Relaxed structures: Sn3Zr2SSe9

In Sn3Zr2SSe9, every Zr atom was replaced by Ti, Nb, Mo or Ta. Each began in the structure of Sn3Zr2SSe9, and the atoms and the lattice relaxed within its symmetry.

Sn3Zr2SSe9 (P3m1), relaxed in r2SCAN+rVV10 (VASP):
{"group": "P3m1", "cell": {"a": 3.798, "c": 30.922}, "sites": [["S", "1b", "1/3", "2/3", 0.0499], ["Se", "1b", "1/3", "2/3", 0.2473], ["Se", "1b", "1/3", "2/3", 0.4493], ["Se", "1b", "1/3", "2/3", 0.6523], ["Se", "1b", "1/3", "2/3", 0.8531], ["Se", "1c", "2/3", "1/3", 0.146], ["Se", "1c", "2/3", "1/3", 0.3467], ["Se", "1c", "2/3", "1/3", 0.5496], ["Se", "1c", "2/3", "1/3", 0.7517], ["Se", "1c", "2/3", "1/3", 0.9526], ["Sn", "1a", 0, 0, 0.0037], ["Sn", "1a", 0, 0, 0.398], ["Sn", "1a", 0, 0, 0.6009], ["Zr", "1a", 0, 0, 0.1966], ["Zr", "1a", 0, 0, 0.8024]]}

Sn3Ti2SSe9 (P3m1), relaxed in rev-vdW-DF2 (VASP):
{"group": "P3m1", "cell": {"a": 3.724, "c": 30.172}, "sites": [["S", "1b", "1/3", "2/3", 0.0529], ["Se", "1b", "1/3", "2/3", 0.2437], ["Se", "1b", "1/3", "2/3", 0.4496], ["Se", "1b", "1/3", "2/3", 0.6585], ["Se", "1b", "1/3", "2/3", 0.8524], ["Se", "1c", "2/3", "1/3", 0.1466], ["Se", "1c", "2/3", "1/3", 0.3405], ["Se", "1c", "2/3", "1/3", 0.5494], ["Se", "1c", "2/3", "1/3", 0.7553], ["Se", "1c", "2/3", "1/3", 0.9495], ["Sn", "1a", 0, 0, 0.0038], ["Sn", "1a", 0, 0, 0.395], ["Sn", "1a", 0, 0, 0.604], ["Ti", "1a", 0, 0, 0.195], ["Ti", "1a", 0, 0, 0.8038]]}

Sn3Mo2SSe9 (P3m1), unstable to distortion according to a learned potential, relaxed in rev-vdW-DF2 (VASP):
{"group": "P3m1", "cell": {"a": 3.663, "c": 30.226}, "sites": [["Mo", "1a", 0, 0, 0.1946], ["Mo", "1a", 0, 0, 0.8042], ["S", "1b", "1/3", "2/3", 0.0539], ["Se", "1b", "1/3", "2/3", 0.2451], ["Se", "1b", "1/3", "2/3", 0.449], ["Se", "1b", "1/3", "2/3", 0.6602], ["Se", "1b", "1/3", "2/3", 0.8546], ["Se", "1c", "2/3", "1/3", 0.1442], ["Se", "1c", "2/3", "1/3", 0.3386], ["Se", "1c", "2/3", "1/3", 0.5499], ["Se", "1c", "2/3", "1/3", 0.7538], ["Se", "1c", "2/3", "1/3", 0.9491], ["Sn", "1a", 0, 0, 0.004], ["Sn", "1a", 0, 0, 0.3939], ["Sn", "1a", 0, 0, 0.605]]}

Sn3Ti2SSe9 (P3m1), held on the lattice of Sn3Zr2SSe9, relaxed in r2SCAN+rVV10 (VASP):
{"group": "P3m1", "cell": {"a": 3.799, "c": 30.906}, "sites": [["S", "1b", "1/3", "2/3", 0.05], ["Se", "1b", "1/3", "2/3", 0.2413], ["Se", "1b", "1/3", "2/3", 0.4471], ["Se", "1b", "1/3", "2/3", 0.6551], ["Se", "1b", "1/3", "2/3", 0.8494], ["Se", "1c", "2/3", "1/3", 0.1494], ["Se", "1c", "2/3", "1/3", 0.3441], ["Se", "1c", "2/3", "1/3", 0.5522], ["Se", "1c", "2/3", "1/3", 0.7574], ["Se", "1c", "2/3", "1/3", 0.9524], ["Sn", "1a", 0, 0, 0.0037], ["Sn", "1a", 0, 0, 0.3956], ["Sn", "1a", 0, 0, 0.6037], ["Ti", "1a", 0, 0, 0.1953], ["Ti", "1a", 0, 0, 0.8033]]}

Sn3Ti2SSe9 (P3m1), held on the lattice of Sn3Zr2SSe9, relaxed in rev-vdW-DF2 (VASP):
{"group": "P3m1", "cell": {"a": 3.808, "c": 30.506}, "sites": [["S", "1b", "1/3", "2/3", 0.0516], ["Se", "1b", "1/3", "2/3", 0.2421], ["Se", "1b", "1/3", "2/3", 0.448], ["Se", "1b", "1/3", "2/3", 0.6574], ["Se", "1b", "1/3", "2/3", 0.8508], ["Se", "1c", "2/3", "1/3", 0.1483], ["Se", "1c", "2/3", "1/3", 0.3416], ["Se", "1c", "2/3", "1/3", 0.551], ["Se", "1c", "2/3", "1/3", 0.7569], ["Se", "1c", "2/3", "1/3", 0.9507], ["Sn", "1a", 0, 0, 0.0037], ["Sn", "1a", 0, 0, 0.3948], ["Sn", "1a", 0, 0, 0.6042], ["Ti", "1a", 0, 0, 0.1951], ["Ti", "1a", 0, 0, 0.8038]]}
